Crystal record: SrGa2Sn2 (Imm2)

This crystal was modelled from SrGa2Al2 (Imm2; itself made from SrAl4 by substitution) by replacing Al by Sn.

How was it computed?
We optimised the atoms and lattice with plane-wave PBE in VASP, keeping the symmetry.

Computing times, on virtual CPUs of a shared server
Method | k-points | One run
PBE (VASP) | 8×8×8 | not given
r2SCAN (GPAW) | 8×8×8 | 6.4 min on 8 CPUs
One run is the wall time to compute the 5-atom cell from scratch, at fixed geometry with those k-points, plus any analysis of its bands, orbitals and charges, which differs between methods.

A machine-learned potential finds that this structure, once disturbed, distorts and gains at least 8 meV per atom. The density of states is a broadened average over interpolated bands, and can be 20% or more from the value at the Fermi level itself.

What does the calculation predict?
Method | Formation energy (eV/atom) | Volume per atom (Å³) | Density of states at E_F (states/eV per atom)
PBE | −0.281 | 27.45 | 0.41

It has no band gap in PBE, and the states at the Fermi level are mainly Sn p and Ga p. The machine-learned potential PET-MAD-S 1.6 has no result, as it relaxes the crystal to another structure.

Where are the atoms?
The crystal is orthorhombic (Imm2). Its primitive cell in POSCAR format:
SrGa2Sn2
1.0
0 -5.1892 0
-5.0319 0 0
2.516 -2.5946 -5.2562
Sn Ga Sr
2 2 1
Direct
0.7452 0.7548 0.5096
0.3807 0.6193 0.2386
0.2377 0.2623 0.5246
0.6395 0.3605 0.7211
0.9969 0.0031 0.0061